Relaxed structures: Bi3Sb5

In Bi3Sb5, every Sb atom was replaced by In or Sn. Each began in the structure of Bi3Sb5, and the atoms and the lattice relaxed within its symmetry.

In5Bi3 (R3m), unstable to distortion according to a learned potential, relaxed in PBE (GPAW) (doubtful):
{"group": "R3m", "cell": {"a": 8.84, "c": 10.842}, "sites": [["Bi", "9b", 0.1724, 0.3447, 0.5496], ["In", "3a", 0, 0, 0.3439], ["In", "3a", 0, 0, 0.7056], ["In", "9b", 0.0791, 0.5396, 0.7672]]}

Sn5Bi3 (R3m), relaxed in PBE (GPAW):
{"group": "R3m", "cell": {"a": 8.928, "c": 10.933}, "sites": [["Bi", "9b", 0.1673, 0.3347, 0.583], ["Sn", "3a", 0, 0, 0.2512], ["Sn", "3a", 0, 0, 0.7481], ["Sn", "9b", 0.0007, 0.5003, 0.7506]]}

In5Bi3 (R3m), held on the lattice of Bi3Sb5, relaxed in PBE (GPAW):
{"group": "R3m", "cell": {"a": 8.911, "c": 11.775}, "sites": [["Bi", "9b", 0.1759, 0.3518, 0.5469], ["In", "3a", 0, 0, 0.3556], ["In", "3a", 0, 0, 0.6983], ["In", "9b", 0.0819, 0.5409, 0.7685]]}
